Orthorhombic Cd2Zn2SnGeO8 from first principles

Cd2Zn2SnGeO8 was built from CdZnSnO4 (Pmc21; itself made from Cd2SnO4 by substitution) by replacing 50% of the Sn by Ge in an ordered pattern.

Method
We optimised the atoms and lattice with plane-wave PBEsol in VASP, keeping the symmetry. We then ran the hybrid HSE06@PBE (GPAW) on the result. For comparison we relaxed it with the machine-learned potential MACE-MPA-0+D3(BJ).

Computing times, on virtual CPUs of a shared server
Method | k-points | One run
PBEsol (VASP) | 4×8×3 | not given
HSE06@PBE (GPAW) | 3×5×2 | 7.7 min on 4 CPUs
MACE-MPA-0+D3(BJ) | n/a | under 1 s on 1 CPU
One run is the wall time to compute the 14-atom cell from scratch, at fixed geometry with those k-points, plus any analysis of its bands, orbitals and charges, which differs between methods.

Structure
The crystal is orthorhombic, Pmm2 (No. 25), with a = 3.192 Å, b = 6.115 Å, c = 8.838 Å. Its sites are O 1a (0, 0, 0.015), 1a (0, 0, 0.433), 1b (0, 1/2, 0.007), 1b (0, 1/2, 0.547), 2h (1/2, 0.269, 0.763), 2h (1/2, 0.209, 0.232); Zn 1c (1/2, 0, 0.895), 1d (1/2, 1/2, 0.124); Cd 2h (1/2, 0.249, 0.494); Ge 1a (0, 0, 0.217); Sn 1b (0, 1/2, 0.784). Zn has 4 O at 1.91 to 2.02 Å; Cd has 6 O at 2.26 to 2.38 Å; Sn has 6 O at 1.97 to 2.14 Å.

Properties
Property | Method and value
Band gap (eV) | PBEsol gives 0.58, HSE06@PBE gives 2.23
Formation energy (eV/atom) | PBEsol gives −1.465, MACE-MPA-0+D3(BJ) gives −1.577
Volume per atom (Å³) | PBEsol gives 12.32, MACE-MPA-0+D3(BJ) gives 12.55
Bulk modulus (GPa) | MACE-MPA-0+D3(BJ) gives 140
Harmonic-mean electron mass (m_e) | PBEsol gives 0.157

In PBEsol the valence edge is mainly O p.

Stability
At 0 K, MACE-MPA-0+D3(BJ) finds no imaginary vibration in a supercell of 28 atoms. Its PBEsol energy of mixing from CdZnSnO4 and CdZnGeO4 in the Pmma structure is +8 meV/atom.